Relaxed structures: Hf6NiGa2

A uniaxial stress strained Hf6NiGa2 along [0001]. Positive strain is tensile. The atoms and the rest of the lattice relaxed, so that the only stress is the imposed one.

Hf6NiGa2 (P-62m), relaxed in PBEsol (VASP):
{"group": "P-62m", "cell": {"a": 7.65, "c": 3.304}, "sites": [["Ga", "2d", "1/3", "2/3", 0.5], ["Hf", "3f", 0, 0.4016, 0], ["Hf", "3g", 0, 0.7456, 0.5], ["Ni", "1a", 0, 0, 0]]}

Hf6NiGa2 (P-62m), relaxed in SOGGA (VASP):
{"group": "P-62m", "cell": {"a": 7.639, "c": 3.299}, "sites": [["Ga", "2d", "1/3", "2/3", 0.5], ["Hf", "3f", 0, 0.4013, 0], ["Hf", "3g", 0, 0.7456, 0.5], ["Ni", "1a", 0, 0, 0]]}

Hf6NiGa2 (P-62m), -0.5% uniaxial strain along [0001], relaxed in r2SCAN (VASP):
{"group": "P-62m", "cell": {"a": 7.706, "c": 3.328}, "sites": [["Ga", "2d", "1/3", "2/3", 0.5], ["Hf", "3f", 0, 0.402, 0], ["Hf", "3g", 0, 0.7475, 0.5], ["Ni", "1a", 0, 0, 0]]}

Hf6NiGa2 (P-62m), -0.5% uniaxial strain along [0001], relaxed in PBEsol (VASP):
{"group": "P-62m", "cell": {"a": 7.66, "c": 3.287}, "sites": [["Ga", "2d", "1/3", "2/3", 0.5], ["Hf", "3f", 0, 0.4014, 0], ["Hf", "3g", 0, 0.7452, 0.5], ["Ni", "1a", 0, 0, 0]]}

Hf6NiGa2 (P-62m), -0.5% uniaxial strain along [0001], relaxed in SOGGA (VASP):
{"group": "P-62m", "cell": {"a": 7.649, "c": 3.283}, "sites": [["Ga", "2d", "1/3", "2/3", 0.5], ["Hf", "3f", 0, 0.4011, 0], ["Hf", "3g", 0, 0.7451, 0.5], ["Ni", "1a", 0, 0, 0]]}

Hf6NiGa2 (P-62m), -1% uniaxial strain along [0001], relaxed in r2SCAN (VASP):
{"group": "P-62m", "cell": {"a": 7.716, "c": 3.311}, "sites": [["Ga", "2d", "1/3", "2/3", 0.5], ["Hf", "3f", 0, 0.4018, 0], ["Hf", "3g", 0, 0.7471, 0.5], ["Ni", "1a", 0, 0, 0]]}

Hf6NiGa2 (P-62m), -1% uniaxial strain along [0001], relaxed in PBEsol (VASP):
{"group": "P-62m", "cell": {"a": 7.67, "c": 3.27}, "sites": [["Ga", "2d", "1/3", "2/3", 0.5], ["Hf", "3f", 0, 0.4012, 0], ["Hf", "3g", 0, 0.7448, 0.5], ["Ni", "1a", 0, 0, 0]]}

Hf6NiGa2 (P-62m), -1% uniaxial strain along [0001], relaxed in SOGGA (VASP):
{"group": "P-62m", "cell": {"a": 7.659, "c": 3.266}, "sites": [["Ga", "2d", "1/3", "2/3", 0.5], ["Hf", "3f", 0, 0.4009, 0], ["Hf", "3g", 0, 0.7447, 0.5], ["Ni", "1a", 0, 0, 0]]}

Hf6NiGa2 (P-62m), -1.5% uniaxial strain along [0001], relaxed in r2SCAN (VASP):
{"group": "P-62m", "cell": {"a": 7.726, "c": 3.294}, "sites": [["Ga", "2d", "1/3", "2/3", 0.5], ["Hf", "3f", 0, 0.4017, 0], ["Hf", "3g", 0, 0.7466, 0.5], ["Ni", "1a", 0, 0, 0]]}

Hf6NiGa2 (P-62m), -1.5% uniaxial strain along [0001], relaxed in PBEsol (VASP):
{"group": "P-62m", "cell": {"a": 7.681, "c": 3.254}, "sites": [["Ga", "2d", "1/3", "2/3", 0.5], ["Hf", "3f", 0, 0.401, 0], ["Hf", "3g", 0, 0.7444, 0.5], ["Ni", "1a", 0, 0, 0]]}

Hf6NiGa2 (P-62m), -1.5% uniaxial strain along [0001], relaxed in SOGGA (VASP):
{"group": "P-62m", "cell": {"a": 7.669, "c": 3.25}, "sites": [["Ga", "2d", "1/3", "2/3", 0.5], ["Hf", "3f", 0, 0.4007, 0], ["Hf", "3g", 0, 0.7443, 0.5], ["Ni", "1a", 0, 0, 0]]}

Hf6NiGa2 (P-62m), -1.5% uniaxial strain along [0001], other dimensions held, relaxed in r2SCAN (VASP):
{"group": "P-62m", "cell": {"a": 7.696, "c": 3.294}, "sites": [["Ga", "2d", "1/3", "2/3", 0.5], ["Hf", "3f", 0, 0.4017, 0], ["Hf", "3g", 0, 0.7465, 0.5], ["Ni", "1a", 0, 0, 0]]}

Hf6NiGa2 (P-62m), -1.5% uniaxial strain along [0001], other dimensions held, relaxed in PBEsol (VASP):
{"group": "P-62m", "cell": {"a": 7.65, "c": 3.254}, "sites": [["Ga", "2d", "1/3", "2/3", 0.5], ["Hf", "3f", 0, 0.4011, 0], ["Hf", "3g", 0, 0.7442, 0.5], ["Ni", "1a", 0, 0, 0]]}

Hf6NiGa2 (P-62m), -1.5% uniaxial strain along [0001], other dimensions held, relaxed in SOGGA (VASP):
{"group": "P-62m", "cell": {"a": 7.639, "c": 3.25}, "sites": [["Ga", "2d", "1/3", "2/3", 0.5], ["Hf", "3f", 0, 0.4008, 0], ["Hf", "3g", 0, 0.7442, 0.5], ["Ni", "1a", 0, 0, 0]]}
